Monoclinic WNi2Pt2 from first principles

This crystal was built from WNi4 (I4/m) by replacing 50% of the Ni by Pt in an ordered pattern.

We optimised the atoms and lattice with plane-wave r2SCAN in our DFT code, keeping the symmetry. For comparison we relaxed it with the hybrid HSE06 (our DFT code), PBEsol (our DFT code) and the machine-learned potential PET-OMat-S.

Computing times, on virtual CPUs of a shared AMD EPYC server
Method | k-points | One run
r2SCAN (our DFT code) | 12×12×12 | 2.7 min on 1 CPU
r2SCAN (VASP) | 12×12×12 | not given
PBEsol (our DFT code) | 12×12×12 | 86 s on 1 CPU
SCAN (VASP) | 12×12×12 | not given
HSE06 (our DFT code) | 10×10×10 | 73 s on 8 CPUs
PET-OMat-S | n/a | under 1 s on 1 CPU
PBEsol+DMFT (w2dynamics) | 10×10×10 | not given
One run is the wall time to compute the 5-atom cell from scratch, at fixed geometry with those k-points, plus any analysis of its bands, orbitals and charges, which differs between methods. DMFT's k-points and times are for primitive cells, which can have fewer atoms, and one run covers its bands and all the iterations of its loop.

The properties listed below are for a state with no moment on Ni. HSE06 tends to make a metal's bands too wide and its moments too large, so a GGA is often nearer to measurement. The density of states is a broadened average over interpolated bands, and can be 20% or more from the value at the Fermi level itself.

Property | Method and value
Formation energy (eV/atom) | r2SCAN gives −0.211, HSE06 gives −0.192, PBEsol gives −0.250, PET-OMat-S gives −0.237
Volume per atom (Å³) | r2SCAN gives 13.40, HSE06 gives 13.27, PBEsol gives 13.24, PET-OMat-S gives 13.72
Bulk modulus (GPa) | PBEsol gives 286, PET-OMat-S gives 244
Density of states within 0.4 eV of E_F (states/eV per atom) | r2SCAN gives 0.84, HSE06 gives 0.49, PBEsol gives 0.87
Shear modulus (GPa) | PBEsol gives 114, PET-OMat-S gives 94
Debye temperature from elasticity (K) | PBEsol gives 362, PET-OMat-S gives 330

It has no band gap in r2SCAN, and the states at the Fermi level are mainly Ni d and Pt d. It has none in HSE06 either. The force field EAM has no result, as it relaxes the crystal to another structure. Dynamical mean-field theory (PBEsol+DMFT in w2dynamics; U = 8.5 eV and J = 0.93 eV on Ni d) describes the paramagnet at 600 K. Such results depend on U and J. The paramagnet is a Fermi liquid. It has a mass enhancement of 1.2 and no large unscreened d moment.

At 0 K, r2SCAN finds no imaginary vibration at the zone centre. Its r2SCAN energy of mixing from WNi4 and WPt4 in the I4/m structure is −42 meV/atom.

The crystal is monoclinic (C2/m). Its primitive cell in extended XYZ format, in Å:
5
Lattice="-2.9385 2.9461 1.863 2.9385 -2.9461 1.863 3.0518 3.0596 -1.863" pbc="T T T"
Pt 2.467 1.277 0
Pt 0.584 1.782 1.863
Ni 1.304 3.69 0
Ni 1.748 -0.63 1.863
W 0 0 0